Li4In2SbAs (Pmma)

Li4In2SbAs was built from Li2InSb (P4/mmm; itself made from LiPb by substitution) by making a 2 + 2 superlattice of Sb and As (110) planes (on the ordered crystal's own axes).

We optimised the atoms and lattice with plane-wave PBEsol in VASP, keeping the symmetry. For comparison we relaxed it with the machine-learned potential PET-OMAD-S.

Computing times, on virtual CPUs of a shared server
Method | k-points | One run
PBEsol (VASP) | 7×5×3 | 4.7 min on 2 CPUs
PET-OMAD-S | n/a | under 1 s on 1 CPU
One run is the wall time to compute the 16-atom cell from scratch, at fixed geometry with those k-points, plus any analysis of its bands, orbitals and charges, which differs between methods.

A machine-learned potential finds that this structure, once disturbed, distorts and gains at least 30 meV per atom. The density of states is a broadened average over interpolated bands, and can be 20% or more from the value at the Fermi level itself. In a related crystal, the density of states within 0.4 eV of E_F still moved on a denser k-mesh.

data_Li4In2SbAs
_symmetry_space_group_name_H-M 'Pmma'
_symmetry_Int_Tables_number 51
_cell_length_a 4.705
_cell_length_b 6.723
_cell_length_c 9.397
_cell_angle_alpha 90
_cell_angle_beta 90
_cell_angle_gamma 90
loop_
_atom_site_label
_atom_site_fract_x
_atom_site_fract_y
_atom_site_fract_z
Li1 0.25 0.2901 0.1117
Li2 0.25 0.2555 0.6369
In1 0.75 0 0.1185
In2 0.25 0 0.3705
As1 0.75 0.5 0.1347
Sb1 0.25 0.5 0.3794

At 0 K, PET-OMAD-S finds it unstable, with imaginary vibration at the zone centre (down to 59i cm⁻¹).

Formation energy (eV/atom): PBEsol gives −0.358, PET-OMAD-S gives −0.364
Volume per atom (Å³): PBEsol gives 18.58, PET-OMAD-S gives 18.50
Density of states within 0.4 eV of E_F (states/eV per atom): PBEsol gives 0.31

It has no band gap in PBEsol.